Relaxed structures: Sr2SbSnAs

In Sr2SbSnAs, one As atom in 6 was replaced by Si, Ge or Se. All runs used one cell of 30 atoms, in which the atoms and the lattice relaxed.

Sr2SbSnAs (P-1), relaxed in HISS:
{"group": "P-1", "cell": {"a": 4.478, "b": 7.123, "c": 11.3, "alpha": 107.19, "beta": 90.02, "gamma": 90.01}, "sites": [["As", "2i", 0.2499, 0.984, 0.8172], ["Sb", "2i", 0.2498, 0.6624, 0.3808], ["Sn", "2i", 0.2502, 0.3381, 0.7784], ["Sr", "2i", 0.2498, 0.778, 0.0161], ["Sr", "2i", 0.2503, 0.1626, 0.3778]]}

Sr2SbSnAs (P-1), relaxed in HSE06:
{"group": "P-1", "cell": {"a": 4.494, "b": 7.11, "c": 11.306, "alpha": 106.95, "beta": 90.01, "gamma": 90.02}, "sites": [["As", "2i", 0.25, 0.9823, 0.817], ["Sb", "2i", 0.2498, 0.66, 0.3828], ["Sn", "2i", 0.2502, 0.3402, 0.7777], ["Sr", "2i", 0.2499, 0.7784, 0.0177], ["Sr", "2i", 0.2502, 0.159, 0.3779]]}

Si substituting for As in Sr2SbSnAs (P-1), 1 in 6, spin-polarized, relaxed in r2SCAN:
30
Lattice="-7.1582 4.5332 0.0894 -7.162 -9.0724 0.0913 3.7868 -0.0004 10.667" pbc="T T T"
Sr -8.847 -1.14 0.186
Sr -1.628 -1.128 0.191
Sr -8.829 -5.676 0.353
As -7.66 1.106 2.041
As -7.622 -7.952 2.09
As -7.66 -3.369 2.065
Sn -3.157 -3.432 2.397
Sn -3.127 1.114 2.405
Sn -10.317 -3.358 2.498
Sr -0.098 -1.157 4.07
Sb -3.694 -1.15 4.122
Sb -10.843 -5.666 4.197
Sr -7.252 -5.657 4.164
Sb -3.69 -5.662 4.186
Sr -7.28 -1.131 4.164
Sb 0.351 1.131 6.622
Sr -3.221 -3.352 6.686
Sb -6.759 1.14 6.746
Sr -3.22 1.136 6.664
Sr -10.4 -3.457 6.777
Sb -6.761 -3.415 6.755
Sn -7.609 -1.134 8.35
Sn -0.211 -1.12 8.361
Sn -7.366 -5.691 8.461
Si -2.951 -5.667 8.81
As -2.877 -1.098 8.772
As -2.881 3.364 8.783
Sr -1.757 -3.349 10.571
Sr -1.731 1.125 10.578
Sr -8.902 -3.448 10.651

Si substituting for As in Sr2SbSnAs (P-1), 1 in 6, spin-polarized, relaxed in PBEsol:
30
Lattice="-7.02 4.4943 0.0393 -7.0257 -8.9976 0.0438 3.7859 -0.0019 10.5439" pbc="T T T"
Sr -8.687 -1.136 0.152
Sr -1.611 -1.118 0.208
Sr -8.67 -5.632 0.312
As -7.443 -7.889 2.025
As -7.484 -3.342 1.998
As -7.484 1.093 1.973
Sn -3.116 -3.408 2.373
Sn -10.141 -3.331 2.422
Sn -3.081 1.104 2.378
Sr -0.117 -1.154 4.021
Sb -10.68 -5.62 4.112
Sr -7.141 -5.608 4.061
Sr -7.164 -1.123 4.067
Sb -3.667 -1.142 4.086
Sb -3.672 -5.616 4.158
Sr -3.064 1.126 6.549
Sb 0.457 1.121 6.472
Sr -10.114 -3.423 6.617
Sb -6.531 -3.379 6.565
Sr -3.073 -3.332 6.572
Sb -6.524 1.118 6.558
Sn -7.374 -1.128 8.184
Sn -0.106 -1.113 8.209
Sn -7.12 -5.643 8.261
Si -2.878 -5.619 8.642
As -2.766 -1.09 8.622
As -2.774 3.335 8.636
Sr -8.641 -3.403 10.405
Sr -1.631 -3.344 10.376
Sr -1.6 1.117 10.391

Si substituting for As in Sr2SbSnAs (P-1), 1 in 6, spin-polarized, relaxed in HSE06:
30
Lattice="-7.1403 4.5161 0.0686 -7.1444 -9.0387 0.0675 3.8105 0.0021 10.7098" pbc="T T T"
Sr -8.828 -1.135 0.166
Sr -1.625 -1.12 0.188
Sr -8.81 -5.655 0.326
As -7.65 -3.356 2.046
As -7.652 1.103 2.023
As -7.61 -7.921 2.07
Sn -3.163 -3.418 2.414
Sn -3.13 1.112 2.42
Sn -10.305 -3.344 2.493
Sr -7.243 -5.635 4.144
Sr -0.107 -1.153 4.073
Sr -7.27 -1.126 4.146
Sb -3.692 -1.144 4.131
Sb -10.825 -5.645 4.183
Sb -3.689 -5.639 4.196
Sb 0.394 1.127 6.638
Sb -6.7 -3.403 6.744
Sr -3.171 -3.333 6.702
Sb -6.699 1.139 6.735
Sr -3.167 1.133 6.682
Sr -10.332 -3.447 6.772
Sn -7.55 -1.129 8.322
Sn -7.301 -5.67 8.446
Sn -0.167 -1.116 8.369
Si -2.906 -5.645 8.826
As -2.829 -1.093 8.79
As -2.83 3.352 8.801
Sr -8.845 -3.433 10.649
Sr -1.719 -3.337 10.593
Sr -1.691 1.122 10.603

Ge substituting for As in Sr2SbSnAs (P-1), 1 in 6, spin-polarized, relaxed in r2SCAN:
30
Lattice="-7.155 4.5344 0.088 -7.159 -9.075 0.0899 3.7874 -0.0004 10.6749" pbc="T T T"
Sr -8.841 -1.142 0.189
Sr -1.624 -1.127 0.189
Sr -8.837 -5.678 0.368
As -7.656 1.108 2.04
As -7.615 -7.956 2.09
As -7.653 -3.37 2.068
Sn -3.156 -3.431 2.399
Sn -3.125 1.11 2.407
Sn -10.313 -3.356 2.5
Sb -3.691 -1.15 4.126
Sr -0.095 -1.158 4.072
Sb -10.836 -5.669 4.195
Sr -7.245 -5.659 4.165
Sb -3.687 -5.662 4.19
Sr -7.276 -1.13 4.165
Sb 0.353 1.13 6.625
Sr -3.22 -3.348 6.688
Sb -6.757 1.142 6.745
Sr -3.216 1.137 6.668
Sr -10.393 -3.463 6.777
Sb -6.76 -3.417 6.752
Sn -7.588 -1.134 8.354
Sn -0.207 -1.12 8.365
Sn -7.354 -5.693 8.463
Ge -2.987 -5.669 8.817
As -2.873 -1.097 8.777
As -2.873 3.364 8.788
Sr -1.754 -3.349 10.575
Sr -1.726 1.125 10.583
Sr -8.895 -3.45 10.653

Ge substituting for As in Sr2SbSnAs (P-1), 1 in 6, spin-polarized, relaxed in PBEsol:
30
Lattice="-7.0138 4.4953 0.0375 -7.021 -9.002 0.0416 3.7859 -0.0012 10.5551" pbc="T T T"
Sr -8.678 -1.139 0.154
Sr -1.605 -1.117 0.205
Sr -8.677 -5.634 0.335
As -7.432 -7.896 2.026
As -7.475 -3.342 2.002
As -7.477 1.094 1.971
Sn -3.117 -3.408 2.375
Sn -10.135 -3.328 2.426
Sn -3.076 1.098 2.381
Sr -0.114 -1.156 4.022
Sb -10.668 -5.626 4.109
Sr -7.131 -5.612 4.063
Sr -7.158 -1.121 4.069
Sb -3.664 -1.142 4.09
Sb -3.667 -5.616 4.166
Sb 0.459 1.119 6.475
Sr -10.102 -3.434 6.615
Sb -6.526 -3.381 6.563
Sr -3.069 -3.325 6.574
Sb -6.518 1.119 6.559
Sr -3.058 1.127 6.555
Sn -7.355 -1.129 8.187
Sn -0.1 -1.113 8.215
Sn -7.098 -5.648 8.266
Ge -2.921 -5.621 8.649
As -2.76 -1.089 8.63
As -2.761 3.334 8.643
Sr -8.629 -3.407 10.408
Sr -1.628 -3.343 10.382
Sr -1.593 1.116 10.399

Se substituting for As in Sr2SbSnAs (P-1), 1 in 6, relaxed in r2SCAN:
30
Lattice="-6.9703 4.6153 0.039 -6.9598 -9.2145 0.0406 3.7555 -0.0043 10.733" pbc="T T T"
Sr -8.628 -5.752 0.337
Sr -1.639 -1.145 0.251
Sr -8.564 -1.16 0.624
As -7.337 -8.065 1.966
As -7.273 -3.505 2.038
As -7.391 1.214 2.095
Sn -3.143 -3.401 2.411
Sn -3.066 1.141 2.4
Sn -10.016 -3.505 2.452
Sr -6.958 -5.789 4.105
Sb -3.492 -5.783 4.094
Sr -0.013 -1.113 4.087
Sb -10.463 -5.766 4.173
Sr -6.964 -1.155 4.183
Sb -3.507 -1.127 4.169
Sr -3.264 -3.497 6.65
Sr -10.203 -3.457 6.723
Sb -6.707 -3.489 6.719
Sb -6.742 1.173 6.734
Sr -3.259 1.203 6.694
Sb 0.234 1.168 6.662
Sn -6.074 -1.164 8.3
Sn -0.303 -1.114 8.284
Sn -7.127 -5.782 8.423
Se -2.943 -5.768 8.793
As -3.11 -1.163 8.809
As -2.857 3.486 8.785
Sr -1.596 -3.528 10.321
Sr -8.522 -3.358 10.399
Sr -1.692 1.151 10.507

Se substituting for As in Sr2SbSnAs (P-1), 1 in 6, relaxed in PBEsol:
30
Lattice="-6.8064 4.586 0.0085 -6.7986 -9.1599 0.0113 3.7135 -0.0044 10.623" pbc="T T T"
Sr -8.422 -5.722 0.326
Sr -1.615 -1.138 0.295
Sr -8.382 -1.155 0.618
As -7.118 -8.016 1.919
As -7.05 -3.487 1.974
As -7.187 1.201 2.046
Sn -9.809 -3.494 2.402
Sn -3.123 -3.376 2.395
Sn -3.018 1.137 2.39
Sr -6.787 -5.747 4.022
Sr -0.003 -1.11 4.037
Sb -3.405 -5.752 4.063
Sb -10.213 -5.732 4.129
Sr -6.79 -1.154 4.089
Sb -3.415 -1.118 4.159
Sb 0.27 1.166 6.525
Sb -6.526 -3.452 6.583
Sr -3.159 -3.478 6.554
Sr -9.935 -3.439 6.598
Sb -6.553 1.142 6.589
Sr -3.147 1.196 6.608
Sn -5.911 -1.158 8.197
Sn -0.204 -1.104 8.154
Sn -6.89 -5.75 8.268
Se -2.833 -5.735 8.655
As -3.019 -1.158 8.695
As -2.786 3.467 8.667
Sr -1.488 -3.509 10.145
Sr -8.257 -3.342 10.2
Sr -1.595 1.143 10.339

Se substituting for As in Sr2SbSnAs (P-1), 1 in 6, relaxed in HSE06:
30
Lattice="-6.9858 4.5617 0.0295 -6.9771 -9.1102 0.0309 3.7794 -0.0036 10.8049" pbc="T T T"
Sr -1.632 -1.137 0.245
Sr -8.659 -5.686 0.323
Sr -8.583 -1.146 0.576
As -7.37 -7.972 1.975
As -7.304 -3.463 2.041
As -7.417 1.194 2.095
Sn -3.156 -3.369 2.429
Sn -3.081 1.126 2.422
Sn -10.04 -3.456 2.462
Sr -6.988 -5.725 4.115
Sb -3.522 -5.716 4.121
Sr -0.025 -1.097 4.102
Sb -10.501 -5.698 4.183
Sr -7.002 -1.143 4.174
Sb -3.531 -1.118 4.192
Sr -3.252 -3.455 6.702
Sb -6.707 -3.438 6.74
Sb -6.734 1.151 6.749
Sr -3.228 1.187 6.736
Sb 0.293 1.152 6.709
Sr -10.193 -3.417 6.77
Sn -0.242 -1.121 8.349
Sn -6.082 -1.14 8.355
Sn -7.119 -5.706 8.462
As -3.086 -1.15 8.819
As -2.831 3.44 8.837
Se -2.951 -5.7 8.857
Sr -1.595 -3.484 10.393
Sr -8.535 -3.314 10.473
Sr -1.678 1.118 10.572
